Relaxed structures: Ti4BiN2S

In Ti4BiN2S, one Ti atom in 16 (site 1 of 2) was replaced by Zr or Sn. All runs used one cell of 32 atoms, in which the atoms and the lattice relaxed.

Ti4BiN2S (P-6m2), relaxed in r2SCAN+SOC:
{"group": "P-6m2", "cell": {"a": 3.249, "c": 12.019}, "sites": [["Bi", "1a", 0, 0, 0], ["N", "2i", "2/3", "1/3", 0.2724], ["S", "1d", "1/3", "2/3", 0.5], ["Ti", "2g", 0, 0, 0.3585], ["Ti", "2h", "1/3", "2/3", 0.1919]]}

Ti4BiN2S (P-6m2), relaxed in HSE06:
{"group": "P-6m2", "cell": {"a": 3.228, "c": 11.973}, "sites": [["Bi", "1a", 0, 0, 0], ["N", "2i", "2/3", "1/3", 0.2726], ["S", "1d", "1/3", "2/3", 0.5], ["Ti", "2g", 0, 0, 0.358], ["Ti", "2h", "1/3", "2/3", 0.1925]]}

Zr substituting for Ti (site 1 of 2) in Ti4BiN2S (P-6m2), 1 in 16, relaxed in r2SCAN:
{"group": "P3m1", "cell": {"a": 6.528, "c": 12.094}, "sites": [["Bi", "1b", "1/3", "2/3", 0.9997], ["Bi", "3d", 0.3335, 0.1667, 0.9989], ["N", "1c", "2/3", "1/3", 0.2718], ["N", "1c", "2/3", "1/3", 0.7287], ["N", "3d", 0.1621, 0.3242, 0.2686], ["N", "3d", 0.1668, 0.3336, 0.7285], ["S", "1a", 0, 0, 0.5002], ["S", "3d", 0.5037, 0.0074, 0.5037], ["Ti", "1a", 0, 0, 0.1896], ["Ti", "1a", 0, 0, 0.808], ["Ti", "1b", "1/3", "2/3", 0.6438], ["Ti", "3d", 0.3334, 0.1667, 0.6438], ["Ti", "3d", 0.3352, 0.1676, 0.357], ["Ti", "3d", 0.5001, 0.0002, 0.8083], ["Ti", "3d", 0.5018, 0.0036, 0.1896], ["Zr", "1b", "1/3", "2/3", 0.363]]}

Zr substituting for Ti (site 1 of 2) in Ti4BiN2S (P-6m2), 1 in 16, relaxed in PBEsol:
{"group": "P3m1", "cell": {"a": 6.45, "c": 12.05}, "sites": [["Bi", "1b", "1/3", "2/3", 0.9997], ["Bi", "3d", 0.3335, 0.1668, 0.9988], ["N", "1c", "2/3", "1/3", 0.2724], ["N", "1c", "2/3", "1/3", 0.7285], ["N", "3d", 0.1623, 0.3246, 0.2686], ["N", "3d", 0.1669, 0.3337, 0.7282], ["S", "1a", 0, 0, 0.5005], ["S", "3d", 0.504, 0.0081, 0.5039], ["Ti", "1a", 0, 0, 0.1892], ["Ti", "1a", 0, 0, 0.808], ["Ti", "1b", "1/3", "2/3", 0.6422], ["Ti", "3d", 0.3335, 0.1667, 0.6426], ["Ti", "3d", 0.3342, 0.1671, 0.3584], ["Ti", "3d", 0.5, 0.0001, 0.8083], ["Ti", "3d", 0.5018, 0.0035, 0.1897], ["Zr", "1b", "1/3", "2/3", 0.364]]}

Zr substituting for Ti (site 1 of 2) in Ti4BiN2S (P-6m2), 1 in 16, relaxed in r2SCAN+SOC:
{"group": "P3m1", "cell": {"a": 6.53, "c": 12.075}, "sites": [["Bi", "1b", "1/3", "2/3", 0.9997], ["Bi", "3d", 0.3335, 0.1668, 0.9989], ["N", "1c", "2/3", "1/3", 0.2714], ["N", "1c", "2/3", "1/3", 0.729], ["N", "3d", 0.1621, 0.3243, 0.2682], ["N", "3d", 0.1668, 0.3335, 0.7288], ["S", "1a", 0, 0, 0.5002], ["S", "3d", 0.5037, 0.0073, 0.5037], ["Ti", "1a", 0, 0, 0.1892], ["Ti", "1a", 0, 0, 0.8084], ["Ti", "1b", "1/3", "2/3", 0.6441], ["Ti", "3d", 0.3334, 0.1667, 0.644], ["Ti", "3d", 0.3351, 0.1676, 0.3569], ["Ti", "3d", 0.5001, 0.0002, 0.8087], ["Ti", "3d", 0.5018, 0.0037, 0.1892], ["Zr", "1b", "1/3", "2/3", 0.3628]]}

Zr substituting for Ti (site 1 of 2) in Ti4BiN2S (P-6m2), 1 in 16, relaxed in HSE06:
{"group": "P3m1", "cell": {"a": 6.485, "c": 12.039}, "sites": [["Bi", "1b", "1/3", "2/3", 0.9998], ["Bi", "3d", 0.3334, 0.1667, 0.9988], ["N", "1c", "2/3", "1/3", 0.2718], ["N", "1c", "2/3", "1/3", 0.7287], ["N", "3d", 0.1624, 0.3249, 0.2683], ["N", "3d", 0.1667, 0.3334, 0.7285], ["S", "1a", 0, 0, 0.5002], ["S", "3d", 0.5039, 0.0078, 0.5038], ["Ti", "1a", 0, 0, 0.1902], ["Ti", "1a", 0, 0, 0.8078], ["Ti", "1b", "1/3", "2/3", 0.6445], ["Ti", "3d", 0.3336, 0.1668, 0.6444], ["Ti", "3d", 0.3348, 0.1674, 0.3563], ["Ti", "3d", 0.5001, 0.0001, 0.808], ["Ti", "3d", 0.5019, 0.0038, 0.1898], ["Zr", "1b", "1/3", "2/3", 0.3631]]}

Sn substituting for Ti (site 1 of 2) in Ti4BiN2S (P-6m2), 1 in 16, relaxed in r2SCAN:
{"group": "P3m1", "cell": {"a": 6.562, "c": 12.292}, "sites": [["Bi", "1b", "1/3", "2/3", 0.9981], ["Bi", "3d", 0.3371, 0.1685, 0.9963], ["N", "1c", "2/3", "1/3", 0.2723], ["N", "1c", "2/3", "1/3", 0.7332], ["N", "3d", 0.147, 0.2939, 0.2571], ["N", "3d", 0.1672, 0.3345, 0.7297], ["S", "1a", 0, 0, 0.4949], ["S", "3d", 0.5077, 0.0153, 0.514], ["Sn", "1b", "1/3", "2/3", 0.3721], ["Ti", "1a", 0, 0, 0.1759], ["Ti", "1a", 0, 0, 0.8056], ["Ti", "1b", "1/3", "2/3", 0.6456], ["Ti", "3d", 0.0013, 0.5006, 0.8091], ["Ti", "3d", 0.0098, 0.5049, 0.1952], ["Ti", "3d", 0.3323, 0.1661, 0.3526], ["Ti", "3d", 0.336, 0.168, 0.6467]]}

Sn substituting for Ti (site 1 of 2) in Ti4BiN2S (P-6m2), 1 in 16, relaxed in PBEsol:
{"group": "P3m1", "cell": {"a": 6.488, "c": 12.227}, "sites": [["Bi", "1b", "1/3", "2/3", 0.9989], ["Bi", "3d", 0.3363, 0.1682, 0.9965], ["N", "1c", "2/3", "1/3", 0.2733], ["N", "1c", "2/3", "1/3", 0.7328], ["N", "3d", 0.1489, 0.2977, 0.2586], ["N", "3d", 0.1674, 0.3348, 0.7294], ["S", "1a", 0, 0, 0.4968], ["S", "3d", 0.5084, 0.0167, 0.5133], ["Sn", "1b", "1/3", "2/3", 0.3706], ["Ti", "1a", 0, 0, 0.1768], ["Ti", "1a", 0, 0, 0.8059], ["Ti", "1b", "1/3", "2/3", 0.6437], ["Ti", "3d", 0.0014, 0.5007, 0.8091], ["Ti", "3d", 0.0053, 0.5026, 0.1937], ["Ti", "3d", 0.3311, 0.1656, 0.3539], ["Ti", "3d", 0.3357, 0.1679, 0.6458]]}

Sn substituting for Ti (site 1 of 2) in Ti4BiN2S (P-6m2), 1 in 16, relaxed in r2SCAN+SOC:
{"group": "P3m1", "cell": {"a": 6.564, "c": 12.27}, "sites": [["Bi", "1b", "1/3", "2/3", 0.9983], ["Bi", "3d", 0.3371, 0.1686, 0.9963], ["N", "1c", "2/3", "1/3", 0.2719], ["N", "1c", "2/3", "1/3", 0.7335], ["N", "3d", 0.1469, 0.2938, 0.2566], ["N", "3d", 0.1672, 0.3345, 0.7301], ["S", "1a", 0, 0, 0.495], ["S", "3d", 0.5076, 0.0153, 0.514], ["Sn", "1b", "1/3", "2/3", 0.3719], ["Ti", "1a", 0, 0, 0.1754], ["Ti", "1a", 0, 0, 0.8062], ["Ti", "1b", "1/3", "2/3", 0.6457], ["Ti", "3d", 0.0012, 0.5006, 0.8095], ["Ti", "3d", 0.0099, 0.505, 0.1949], ["Ti", "3d", 0.3323, 0.1661, 0.3525], ["Ti", "3d", 0.3359, 0.168, 0.6468]]}

Sn substituting for Ti (site 1 of 2) in Ti4BiN2S (P-6m2), 1 in 16, relaxed in HSE06:
{"group": "P3m1", "cell": {"a": 6.523, "c": 12.264}, "sites": [["Bi", "1b", "1/3", "2/3", 0.9974], ["Bi", "3d", 0.3374, 0.1687, 0.9959], ["N", "1c", "2/3", "1/3", 0.2717], ["N", "1c", "2/3", "1/3", 0.7333], ["N", "3d", 0.1462, 0.2924, 0.2557], ["N", "3d", 0.1672, 0.3345, 0.7294], ["S", "1a", 0, 0, 0.4944], ["S", "3d", 0.5083, 0.0166, 0.5147], ["Sn", "1b", "1/3", "2/3", 0.3755], ["Ti", "1a", 0, 0, 0.1755], ["Ti", "1a", 0, 0, 0.8046], ["Ti", "1b", "1/3", "2/3", 0.6468], ["Ti", "3d", 0.0014, 0.5007, 0.8085], ["Ti", "3d", 0.0135, 0.5067, 0.197], ["Ti", "3d", 0.3323, 0.1662, 0.3514], ["Ti", "3d", 0.3361, 0.1681, 0.6476]]}
